Relaxed structures: Cd2ZnS2Se

One point defect at a time was put into Cd2ZnS2Se: Se vacancy; Cd vacancy. The perfect cell has 30 atoms. Its lattice was held, and the atoms relaxed.

Cd2ZnS2Se (I-4m2), relaxed in LDA (CP2K):
{"group": "I-4m2", "cell": {"a": 4.018, "c": 17.319}, "sites": [["Cd", "4e", 0, 0, 0.156], ["S", "4f", 0, 0.5, 0.0692], ["Se", "2d", 0, 0.5, 0.75], ["Zn", "2b", 0, 0, 0.5]]}

A neutral Se vacancy in Cd2ZnS2Se (I-4m2), 30-atom cell, relaxed in r2SCAN (VASP):
{"group": "I-4", "cell": {"a": 9.123, "c": 17.576}, "sites": [["Cd", "4e", 0, 0, 0.3435], ["Cd", "8g", 0.0799, 0.6558, 0.8299], ["Cd", "8g", 0.0909, 0.7085, 0.1566], ["S", "4f", 0, 0.5, 0.072], ["S", "8g", 0.0923, 0.2055, 0.9273], ["S", "8g", 0.0953, 0.2081, 0.5725], ["Se", "8g", 0.1215, 0.1955, 0.2494], ["Zn", "2a", 0, 0, 0], ["Zn", "8g", 0.1055, 0.7017, 0.4982]]}

A neutral Se vacancy in Cd2ZnS2Se (I-4m2), 30-atom cell, relaxed in PBEsol (VASP):
{"group": "I-4", "cell": {"a": 9.057, "c": 17.444}, "sites": [["Cd", "4f", 0, 0.5, 0.5933], ["Cd", "8g", 0.0794, 0.1547, 0.0793], ["Cd", "8g", 0.0911, 0.2083, 0.4066], ["S", "4e", 0, 0, 0.322], ["S", "8g", 0.092, 0.7057, 0.1769], ["S", "8g", 0.0953, 0.7084, 0.823], ["Se", "8g", 0.1217, 0.6955, 0.4992], ["Zn", "2c", 0, 0.5, 0.25], ["Zn", "8g", 0.1057, 0.202, 0.7483]]}

A neutral Se vacancy in Cd2ZnS2Se (I-4m2), 30-atom cell, relaxed in LDA (CP2K):
{"group": "I-4", "cell": {"a": 8.984, "c": 17.319}, "sites": [["Cd", "4e", 0, 0, 0.343], ["Cd", "8g", 0.0783, 0.6522, 0.8284], ["Cd", "8g", 0.091, 0.7084, 0.1568], ["S", "4f", 0, 0.5, 0.0715], ["S", "8g", 0.0913, 0.2061, 0.9271], ["S", "8g", 0.0949, 0.209, 0.5728], ["Se", "8g", 0.1225, 0.1954, 0.2489], ["Zn", "2a", 0, 0, 0], ["Zn", "8g", 0.1064, 0.7024, 0.498]]}

A neutral Cd vacancy in Cd2ZnS2Se (I-4m2), 30-atom cell, relaxed in r2SCAN (VASP):
29
Lattice="8.16 -4.08 0 -4.08 -8.16 0 -2.04 6.12 -8.7881" pbc="T T T"
S -2.077 -4.088 -7.682
S 2.077 -4.072 -7.682
S -2 -0.032 -7.506
S 2.04 0 -7.49
S -2.08 4.112 -7.506
Cd 2.024 -6.024 -6.071
Cd -2.024 -2.136 -6.071
Cd 1.929 -2.112 -6.086
Cd 2.151 2.112 -6.086
Cd -2.04 2.04 -6.027
Se 4.08 -6.12 -4.407
Se 0.018 -5.288 -4.402
Se -0.018 -2.872 -4.402
Se 4.019 -1.906 -4.407
Se 0.061 1.906 -4.407
Cd 4.249 -8.191 -2.736
Cd 3.911 -4.049 -2.736
Cd 0.04 -8.293 -2.515
Cd -0.04 0.133 -2.515
S -1.876 -4.066 -1.305
S 1.876 -4.094 -1.305
S -2.04 -8.16 -1.165
S 2.138 -8.108 -1.227
S 6.022 -4.132 -1.227
Zn 2.04 -10.2 -0.05
Zn 6.097 -6.253 -0.008
Zn -1.953 -5.98 -0.041
Zn 2.063 -5.987 -0.008
Zn 1.953 -2.18 -0.041

A neutral Cd vacancy in Cd2ZnS2Se (I-4m2), 30-atom cell, relaxed in PBEsol (VASP):
29
Lattice="8.1011 -4.0506 0 -4.0506 -8.1011 0 -2.0253 6.0758 -8.7222" pbc="T T T"
S -2.065 -4.06 -7.618
S 2.065 -4.041 -7.618
S -1.982 -0.034 -7.45
S 2.025 0 -7.433
S -2.068 4.084 -7.45
Cd 1.997 -5.981 -6.018
Cd -1.997 -2.12 -6.018
Cd 1.894 -2.095 -6.034
Cd -2.025 2.025 -5.987
Cd 2.156 2.095 -6.034
Se 4.051 -6.076 -4.374
Se 3.987 -1.906 -4.384
Se 0.063 1.906 -4.384
Se 0.021 -5.262 -4.345
Se -0.021 -2.839 -4.345
Cd 4.216 -8.132 -2.714
Cd 3.885 -4.02 -2.714
Cd 0.044 -8.252 -2.499
Cd -0.044 0.151 -2.499
S 1.838 -4.061 -1.322
S -1.838 -4.04 -1.322
S -2.025 -8.101 -1.157
S 2.128 -8.046 -1.216
S 5.973 -4.106 -1.216
Zn 2.025 -10.126 -0.042
Zn 6.051 -6.218 -0.012
Zn -1.937 -5.938 -0.045
Zn 2.05 -5.934 -0.012
Zn 1.937 -2.163 -0.045

A neutral Cd vacancy in Cd2ZnS2Se (I-4m2), 30-atom cell, relaxed in LDA (CP2K):
29
Lattice="8.0356 -4.0178 0 -4.0178 -8.0356 0 -2.0089 6.0267 -8.6594" pbc="T T T"
S -2.04 -4.034 -7.554
S 2.04 -4.002 -7.554
S -1.969 -0.034 -7.411
S 2.009 0 -7.391
S -2.049 4.052 -7.411
Cd 1.967 -5.938 -5.962
Cd -1.967 -2.097 -5.962
Cd 1.871 -2.068 -5.967
Cd 2.147 2.068 -5.967
Cd -2.009 2.009 -5.942
Se 4.018 -6.027 -4.342
Se 0.023 -5.241 -4.271
Se -0.023 -2.794 -4.271
Se 3.958 -1.868 -4.348
Se 0.06 1.868 -4.348
Cd 4.179 -8.078 -2.7
Cd 3.856 -3.976 -2.7
Cd 0.041 -8.086 -2.532
Cd -0.041 0.051 -2.532
S -1.81 -4.016 -1.319
S 1.81 -4.02 -1.319
S -2.009 -8.036 -1.155
S 2.104 -7.975 -1.207
S 5.932 -4.078 -1.207
Zn 2.009 -10.045 -0.049
Zn 6 -6.171 -0.02
Zn -1.937 -5.899 -0.044
Zn 2.036 -5.883 -0.02
Zn 1.937 -2.136 -0.044
